Relaxed structures: InSeS

In InSeS, one In atom in 8 was replaced by Ga, Cd or Hg. All runs used one cell of 24 atoms, in which the atoms and the lattice relaxed.

InSeS (P21/c), relaxed in r2SCAN+D3(BJ):
{"group": "P2_1/c", "cell": {"a": 5.404, "b": 8.583, "c": 6.688, "beta": 91.77}, "sites": [["In", "4e", 0.0273, 0.0776, 0.2452], ["S", "4e", 0.1664, 0.1608, 0.5873], ["Se", "4e", 0.3508, 0.5963, 0.5378]]}

Ga substituting for In in InSeS (P21/c), 1 in 8, relaxed in r2SCAN:
24
Lattice="5.219 -0.0013 6.6616 -0.0057 8.6351 0.0028 -5.6735 0.0058 6.6236" pbc="T T T"
In 0.06 7.921 1.609
In -0.181 3.68 1.762
S -0.97 1.374 2.706
Se -1.923 5.169 3.252
Se 1.748 3.598 3.742
S 0.591 7.104 3.911
In -0.335 0.626 4.979
Ga -0.016 4.923 4.993
S -0.993 2.954 5.992
S 4.367 2.924 6.129
Se 3.312 7.793 6.347
Se -2.157 7.826 6.386
Se 1.678 0.808 6.839
Se -3.785 0.835 6.895
S 0.562 5.71 7.086
S -4.761 5.701 7.205
In -0.155 7.999 8.237
In -0.437 3.689 8.315
S -1.204 1.444 9.366
Se -2.25 5.183 9.755
Se 1.577 3.51 10.202
S 0.512 7.249 10.505
In -0.528 0.694 11.647
In -0.233 4.96 11.595

Ga substituting for In in InSeS (P21/c), 1 in 8, relaxed in PBEsol:
24
Lattice="5.0851 -0.0224 6.5969 -0.0079 8.5244 -0.0228 -5.6337 -0.0124 6.6421" pbc="T T T"
In 0.05 7.895 1.537
In -0.183 3.689 1.769
S -1.043 1.39 2.699
Se -1.873 5.17 3.33
Se 1.738 3.486 3.699
S 0.535 6.959 3.792
In -0.409 0.52 4.924
Ga -0.042 4.706 5.004
S -1.044 2.831 6.035
S 4.223 2.844 6.101
Se 3.176 7.631 6.257
Se -2.207 7.652 6.353
Se 1.595 0.83 6.733
Se -3.769 0.863 6.838
S 0.531 5.64 7.014
S -4.676 5.634 7.202
In -0.218 7.953 8.16
In -0.484 3.687 8.322
S -1.326 1.434 9.34
Se -2.284 5.158 9.797
Se 1.517 3.405 10.152
S 0.433 7.101 10.389
In -0.64 0.602 11.577
In -0.277 4.797 11.57

Ga substituting for In in InSeS (P21/c), 1 in 8, relaxed in r2SCAN+D3(BJ):
24
Lattice="5.168 -0.0024 6.635 -0.0048 8.5362 0.0007 -5.6086 0.0037 6.5897" pbc="T T T"
In 0.062 7.817 1.599
In -0.179 3.627 1.751
S -1 1.344 2.689
Se -1.904 5.124 3.225
Se 1.741 3.536 3.728
S 0.626 7.027 3.9
In -0.331 0.63 4.957
Ga -0.004 4.871 4.969
S -1.029 2.934 5.96
S 4.277 2.906 6.099
Se -2.133 7.719 6.346
Se 3.278 7.686 6.309
Se 1.668 0.814 6.816
Se -3.736 0.842 6.87
S 0.61 5.632 7.059
S -4.653 5.619 7.173
In -0.146 7.895 8.2
In -0.433 3.639 8.276
S -1.233 1.414 9.321
Se -2.221 5.14 9.704
Se 1.57 3.447 10.156
S 0.561 7.177 10.46
In -0.216 4.911 11.543
In -0.516 0.697 11.594

Cd substituting for In in InSeS (P21/c), 1 in 8, relaxed in r2SCAN:
24
Lattice="5.2252 -0.0302 6.793 -0.0228 8.6139 -0.022 -5.6357 -0.0017 6.7227" pbc="T T T"
In -0.224 3.662 1.731
In 0.104 7.995 1.66
S -1.004 1.399 2.796
Se -2.05 5.139 3.065
Se 1.775 3.424 3.566
S 0.799 7.267 3.927
Cd -0.046 5.016 5.019
In -0.288 0.645 5.093
S -1.043 2.881 6.154
S 4.365 2.884 6.205
Se -2.12 7.768 6.486
Se 3.308 7.758 6.562
Se -3.718 0.834 6.953
Se 1.692 0.795 7.037
S -4.829 5.717 7.291
S 0.64 5.693 7.371
In -0.388 3.61 8.439
In -0.126 7.894 8.418
S -1.159 1.344 9.558
Se -2.23 5.061 9.838
Se 1.575 3.454 10.366
S 0.53 7.187 10.741
In -0.244 4.938 11.779
In -0.521 0.62 11.868

Cd substituting for In in InSeS (P21/c), 1 in 8, relaxed in PBEsol:
24
Lattice="5.0794 -0.024 6.7163 -0.0214 8.4777 -0.0151 -5.5765 0.0031 6.7222" pbc="T T T"
In -0.25 3.638 1.725
In 0.111 7.904 1.657
S -1.062 1.384 2.797
Se -2.051 5.108 3.079
Se 1.722 3.335 3.537
S 0.808 7.132 3.904
Cd -0.064 4.908 4.989
In -0.329 0.605 5.072
S -1.123 2.84 6.126
S 4.182 2.833 6.145
Se -2.139 7.603 6.48
Se 3.187 7.588 6.523
Se -3.67 0.877 6.937
Se 1.633 0.838 6.975
S -4.743 5.645 7.27
S 0.632 5.615 7.308
In -0.458 3.586 8.396
In -0.161 7.806 8.373
S -1.264 1.337 9.519
Se -2.278 5.038 9.796
Se 1.492 3.358 10.292
S 0.523 7.077 10.673
In -0.314 4.842 11.7
In -0.604 0.585 11.809

Cd substituting for In in InSeS (P21/c), 1 in 8, relaxed in r2SCAN+D3(BJ):
24
Lattice="5.1664 -0.0292 6.7639 -0.0223 8.514 -0.0213 -5.5668 -0.0013 6.6896" pbc="T T T"
In -0.223 3.602 1.724
In 0.113 7.887 1.655
S -1.041 1.361 2.777
Se -2.028 5.095 3.042
Se 1.755 3.369 3.566
S 0.855 7.201 3.915
Cd -0.041 4.981 4.996
In -0.277 0.651 5.066
S -1.077 2.865 6.117
S 4.26 2.866 6.174
Se -2.093 7.661 6.442
Se 3.268 7.648 6.529
Se -3.663 0.844 6.924
Se 1.68 0.804 7.018
S -4.717 5.634 7.262
S 0.682 5.611 7.341
In -0.386 3.554 8.399
In -0.122 7.791 8.381
S -1.197 1.315 9.508
Se -2.205 5.021 9.785
Se 1.563 3.397 10.331
S 0.576 7.122 10.696
In -0.237 4.895 11.726
In -0.516 0.628 11.813

Hg substituting for In in InSeS (P21/c), 1 in 8, relaxed in r2SCAN:
24
Lattice="5.2182 0.0119 6.7502 -0.0145 8.5912 0.0254 -5.6956 0.0305 6.731" pbc="T T T"
In 0.081 7.943 1.702
In -0.191 3.638 1.751
S -0.995 1.381 2.806
Se -2.133 5.093 2.958
Se 1.785 3.42 3.562
S 0.71 7.206 4.024
In -0.317 0.722 5.109
Hg -0.136 5.06 5.056
S -1.167 3.032 6.139
S 4.396 2.91 6.175
Se -2.126 7.799 6.501
Se 3.302 7.812 6.531
Se -3.76 0.846 7.001
Se 1.663 0.855 7.009
S -4.896 5.751 7.336
S 0.76 5.665 7.429
In -0.124 7.887 8.425
In -0.467 3.657 8.476
S -1.184 1.377 9.499
Se -2.288 5.111 9.837
Se 1.523 3.49 10.394
S 0.51 7.238 10.76
In -0.55 0.705 11.831
In -0.297 5.006 11.767

Hg substituting for In in InSeS (P21/c), 1 in 8, relaxed in PBEsol:
24
Lattice="5.0717 0.0057 6.6713 -0.0224 8.4428 0.0239 -5.6292 0.0341 6.7247" pbc="T T T"
In -0.236 3.606 1.73
In 0.094 7.839 1.702
S -1.052 1.368 2.801
Se -2.153 5.054 2.943
Se 1.712 3.33 3.53
S 0.727 7.079 4.006
Hg -0.164 4.96 5.018
In -0.343 0.711 5.091
S 4.198 2.847 6.097
S -1.278 2.995 6.092
Se -2.142 7.619 6.459
Se 3.182 7.615 6.492
Se -3.692 0.888 6.987
Se 1.615 0.877 6.975
S -4.798 5.668 7.304
S 0.767 5.539 7.368
In -0.549 3.598 8.42
In -0.165 7.751 8.365
S -1.295 1.339 9.451
Se -2.341 5.072 9.78
Se 1.429 3.369 10.305
S 0.508 7.109 10.684
In -0.364 4.897 11.674
In -0.618 0.662 11.767

Hg substituting for In in InSeS (P21/c), 1 in 8, relaxed in r2SCAN+D3(BJ):
24
Lattice="5.1579 0.0072 6.7248 -0.0185 8.4842 0.0227 -5.6236 0.0308 6.701" pbc="T T T"
In -0.194 3.582 1.737
In 0.086 7.842 1.699
S -1.036 1.352 2.792
Se -2.112 5.048 2.94
Se 1.756 3.362 3.559
S 0.751 7.132 4.011
Hg -0.14 5.012 5.039
In -0.311 0.73 5.085
S 4.295 2.88 6.145
S -1.207 3.01 6.11
Se -2.102 7.679 6.459
Se 3.261 7.69 6.502
Se -3.701 0.857 6.973
Se 1.651 0.859 6.99
S -4.784 5.671 7.304
S 0.802 5.562 7.397
In -0.471 3.592 8.441
In -0.117 7.77 8.385
S -1.22 1.338 9.454
Se -2.264 5.068 9.795
Se 1.509 3.422 10.359
S 0.562 7.158 10.711
In -0.286 4.951 11.719
In -0.537 0.699 11.777
